Relaxed structures: La2Zr2O7

In La2Zr2O7, a fraction x of the La atoms was replaced by Y. Every composition used one cell of 22 atoms with 4 of these sites, and the atoms and the lattice relaxed.

La3YZr4O14 (R-3m), unstable to distortion according to a learned potential, relaxed in PBE (Quantum ESPRESSO):
{"group": "R-3m", "cell": {"a": 7.632, "c": 18.661}, "sites": [["La", "9d", 0, 0.5, 0.5], ["O", "6c", 0, 0, 0.1191], ["O", "18h", 0.0534, 0.5267, 0.36], ["O", "18h", 0.0554, 0.5277, 0.1112], ["Y", "3a", 0, 0, 0], ["Zr", "3b", 0, 0, 0.5], ["Zr", "9e", 0, 0.5, 0]]}

LaYZr2O7 (Imma), unstable to distortion according to a learned potential, relaxed in PBE (Quantum ESPRESSO):
{"group": "Imma", "cell": {"a": 7.567, "b": 7.57, "c": 10.722}, "sites": [["La", "4a", 0, 0, 0], ["O", "4e", 0, 0.25, 0.1369], ["O", "4e", 0, 0.25, 0.4158], ["O", "4e", 0, 0.25, 0.835], ["O", "16j", 0.2089, 0.0373, 0.6269], ["Y", "4c", 0.25, 0.25, 0.25], ["Zr", "4b", 0, 0, 0.5], ["Zr", "4d", 0.25, 0.25, 0.75]]}

LaY3Zr4O14 (R-3m), relaxed in PBE (Quantum ESPRESSO):
{"group": "R-3m", "cell": {"a": 7.519, "c": 18.4}, "sites": [["La", "3a", 0, 0, 0], ["O", "6c", 0, 0, 0.1308], ["O", "18h", 0.0503, 0.5251, 0.1125], ["O", "18h", 0.0525, 0.5263, 0.3641], ["Y", "9d", 0, 0.5, 0.5], ["Zr", "3b", 0, 0, 0.5], ["Zr", "9e", 0, 0.5, 0]]}
